Relaxed structures from a DFT study of InGaZnO4 (R3m) with Zr on 25% of the Ga sites (3.1×10²¹ cm⁻³); crystal with Ga and Zn in separate layers, periodic array of neutral dopants, at the undoped r2SCAN lattice

They can include metastable forms, forms that only their symmetry keeps from distorting, and reference structures, such as a clean host or a free molecule. Many lattices were held, and may come from another functional.

A doped cell (Ga3In4Zn4ZrO16), relaxed in r2SCAN on the undoped crystal's lattice:
{"group": "R3m", "cell": {"a": 6.621, "c": 25.765}, "sites": [["Ga", "9b", 0.0031, 0.5015, 0.0682], ["In", "3a", 0, 0, 0.2851], ["In", "9b", 0.0039, 0.5019, 0.2826], ["O", "3a", 0, 0, 0.1502], ["O", "3a", 0, 0, 0.4029], ["O", "3a", 0, 0, 0.575], ["O", "3a", 0, 0, 0.9904], ["O", "9b", 0.0114, 0.5057, 0.4026], ["O", "9b", 0.1671, 0.3342, 0.911], ["O", "9b", 0.1674, 0.3348, 0.478], ["O", "9b", 0.1677, 0.3354, 0.3263], ["Zn", "3a", 0, 0, 0.4993], ["Zn", "9b", 0.0086, 0.5043, 0.5029], ["Zr", "3a", 0, 0, 0.0698]]}
